Relaxed structures: W3ZrS6Te2

A uniaxial stress strained W3ZrS6Te2 along [001]. Positive strain is tensile. Indices refer to the conventional cell of the ordered crystal (Imm2). The atoms and the rest of the lattice relaxed, so that the only stress is the imposed one.

W3ZrS6Te2 (Imm2), -2% uniaxial strain along [001], relaxed in r2SCAN+D3(BJ):
{"group": "Imm2", "cell": {"a": 3.353, "b": 25.983, "c": 5.691}, "sites": [["S", "4d", 0, 0.0581, 0.6924], ["S", "4d", 0, 0.1943, 0.3223], ["S", "4d", 0, 0.4372, 0.6674], ["Te", "4d", 0, 0.3246, 0.3212], ["W", "2b", 0, 0.5, 0.3546], ["W", "4d", 0, 0.2502, 0.6558], ["Zr", "2a", 0, 0, 0.3272]]}

W3ZrS6Te2 (Imm2), -2% uniaxial strain along [001], relaxed in rVV10:
{"group": "Imm2", "cell": {"a": 3.402, "b": 26.201, "c": 5.763}, "sites": [["S", "4d", 0, 0.0585, 0.6907], ["S", "4d", 0, 0.1939, 0.3232], ["S", "4d", 0, 0.437, 0.6673], ["Te", "4d", 0, 0.3256, 0.3221], ["W", "2b", 0, 0.5, 0.3528], ["W", "4d", 0, 0.2502, 0.6567], ["Zr", "2a", 0, 0, 0.327]]}

W3ZrS6Te2 (Imm2), -2% uniaxial strain along [001], relaxed in HSE06+D3(BJ):
{"group": "Imm2", "cell": {"a": 3.275, "b": 25.011, "c": 5.591}, "sites": [["S", "4d", 0, 0.0603, 0.3096], ["S", "4d", 0, 0.191, 0.6775], ["S", "4d", 0, 0.4344, 0.3317], ["Te", "4d", 0, 0.3275, 0.6775], ["W", "2b", 0, 0.5, 0.6449], ["W", "4d", 0, 0.2505, 0.3445], ["Zr", "2a", 0, 0, 0.6735]]}

W3ZrS6Te2 (Imm2), -1% uniaxial strain along [001], relaxed in r2SCAN+D3(BJ):
{"group": "Imm2", "cell": {"a": 3.346, "b": 25.954, "c": 5.749}, "sites": [["S", "4d", 0, 0.058, 0.3083], ["S", "4d", 0, 0.1945, 0.6766], ["S", "4d", 0, 0.4373, 0.334], ["Te", "4d", 0, 0.3245, 0.6779], ["W", "2b", 0, 0.5, 0.6452], ["W", "4d", 0, 0.2501, 0.3441], ["Zr", "2a", 0, 0, 0.6731]]}

W3ZrS6Te2 (Imm2), -1% uniaxial strain along [001], relaxed in rVV10:
{"group": "Imm2", "cell": {"a": 3.392, "b": 26.164, "c": 5.822}, "sites": [["S", "4d", 0, 0.0585, 0.6895], ["S", "4d", 0, 0.194, 0.3248], ["S", "4d", 0, 0.4371, 0.6653], ["Te", "4d", 0, 0.3256, 0.3238], ["W", "2b", 0, 0.5, 0.3523], ["W", "4d", 0, 0.2502, 0.6573], ["Zr", "2a", 0, 0, 0.3264]]}

W3ZrS6Te2 (Imm2), -1% uniaxial strain along [001], relaxed in HSE06+D3(BJ):
{"group": "Imm2", "cell": {"a": 3.268, "b": 24.985, "c": 5.648}, "sites": [["S", "4d", 0, 0.0602, 0.6895], ["S", "4d", 0, 0.1912, 0.3238], ["S", "4d", 0, 0.4345, 0.6665], ["Te", "4d", 0, 0.3273, 0.3238], ["W", "2b", 0, 0.5, 0.355], ["W", "4d", 0, 0.2505, 0.6559], ["Zr", "2a", 0, 0, 0.326]]}

W3ZrS6Te2 (Imm2), +1% uniaxial strain along [001], relaxed in r2SCAN+D3(BJ):
{"group": "Imm2", "cell": {"a": 3.331, "b": 25.886, "c": 5.865}, "sites": [["S", "4d", 0, 0.0579, 0.6898], ["S", "4d", 0, 0.1947, 0.3261], ["S", "4d", 0, 0.4375, 0.6624], ["Te", "4d", 0, 0.3243, 0.3248], ["W", "2b", 0, 0.5, 0.3537], ["W", "4d", 0, 0.2501, 0.657], ["Zr", "2a", 0, 0, 0.3259]]}

W3ZrS6Te2 (Imm2), +1% uniaxial strain along [001], relaxed in rVV10:
{"group": "Imm2", "cell": {"a": 3.375, "b": 26.086, "c": 5.94}, "sites": [["S", "4d", 0, 0.0584, 0.6873], ["S", "4d", 0, 0.1942, 0.3279], ["S", "4d", 0, 0.4373, 0.6613], ["Te", "4d", 0, 0.3254, 0.327], ["W", "2b", 0, 0.5, 0.3501], ["W", "4d", 0, 0.2502, 0.6587], ["Zr", "2a", 0, 0, 0.3255]]}

W3ZrS6Te2 (Imm2), +1% uniaxial strain along [001], relaxed in HSE06+D3(BJ):
{"group": "Imm2", "cell": {"a": 3.259, "b": 24.901, "c": 5.762}, "sites": [["S", "4d", 0, 0.0601, 0.3119], ["S", "4d", 0, 0.1914, 0.6739], ["S", "4d", 0, 0.4346, 0.3366], ["Te", "4d", 0, 0.327, 0.6742], ["W", "2b", 0, 0.5, 0.6453], ["W", "4d", 0, 0.2504, 0.3434], ["Zr", "2a", 0, 0, 0.6747]]}

W3ZrS6Te2 (Imm2), +2% uniaxial strain along [001], relaxed in r2SCAN+D3(BJ):
{"group": "Imm2", "cell": {"a": 3.323, "b": 25.857, "c": 5.923}, "sites": [["S", "4d", 0, 0.0579, 0.6889], ["S", "4d", 0, 0.1949, 0.3276], ["S", "4d", 0, 0.4376, 0.6605], ["Te", "4d", 0, 0.3242, 0.3262], ["W", "2b", 0, 0.5, 0.3525], ["W", "4d", 0, 0.2501, 0.6577], ["Zr", "2a", 0, 0, 0.3255]]}

W3ZrS6Te2 (Imm2), +2% uniaxial strain along [001], relaxed in rVV10:
{"group": "Imm2", "cell": {"a": 3.368, "b": 26.047, "c": 5.999}, "sites": [["S", "4d", 0, 0.0584, 0.6863], ["S", "4d", 0, 0.1943, 0.3296], ["S", "4d", 0, 0.4375, 0.6592], ["Te", "4d", 0, 0.3253, 0.3286], ["W", "2b", 0, 0.5, 0.3484], ["W", "4d", 0, 0.2502, 0.6596], ["Zr", "2a", 0, 0, 0.3252]]}

W3ZrS6Te2 (Imm2), +2% uniaxial strain along [001], relaxed in HSE06+D3(BJ):
{"group": "Imm2", "cell": {"a": 3.254, "b": 24.852, "c": 5.819}, "sites": [["S", "4d", 0, 0.0601, 0.3124], ["S", "4d", 0, 0.1916, 0.6728], ["S", "4d", 0, 0.4347, 0.3381], ["Te", "4d", 0, 0.3269, 0.6732], ["W", "2b", 0, 0.5, 0.6458], ["W", "4d", 0, 0.2504, 0.343], ["Zr", "2a", 0, 0, 0.675]]}

W3ZrS6Te2 (Imm2), +2% uniaxial strain along [001], other dimensions held, relaxed in r2SCAN+D3(BJ):
{"group": "Imm2", "cell": {"a": 3.338, "b": 25.922, "c": 5.923}, "sites": [["S", "4d", 0, 0.0577, 0.6891], ["S", "4d", 0, 0.1952, 0.3277], ["S", "4d", 0, 0.4379, 0.6604], ["Te", "4d", 0, 0.3239, 0.326], ["W", "2b", 0, 0.5, 0.3524], ["W", "4d", 0, 0.2501, 0.6581], ["Zr", "2a", 0, 0, 0.325]]}

W3ZrS6Te2 (Imm2), +2% uniaxial strain along [001], other dimensions held, relaxed in rVV10:
{"group": "Imm2", "cell": {"a": 3.383, "b": 26.123, "c": 5.999}, "sites": [["S", "4d", 0, 0.0582, 0.3133], ["S", "4d", 0, 0.1946, 0.6706], ["S", "4d", 0, 0.4377, 0.3407], ["Te", "4d", 0, 0.325, 0.6719], ["W", "2b", 0, 0.5, 0.6516], ["W", "4d", 0, 0.2502, 0.3403], ["Zr", "2a", 0, 0, 0.6749]]}

W3ZrS6Te2 (Imm2), +2% uniaxial strain along [001], other dimensions held, relaxed in HSE06+D3(BJ):
{"group": "Imm2", "cell": {"a": 3.263, "b": 24.952, "c": 5.819}, "sites": [["S", "4d", 0, 0.0598, 0.6881], ["S", "4d", 0, 0.1919, 0.3268], ["S", "4d", 0, 0.435, 0.6622], ["Te", "4d", 0, 0.3266, 0.3263], ["W", "2b", 0, 0.5, 0.3547], ["W", "4d", 0, 0.2504, 0.6568], ["Zr", "2a", 0, 0, 0.325]]}
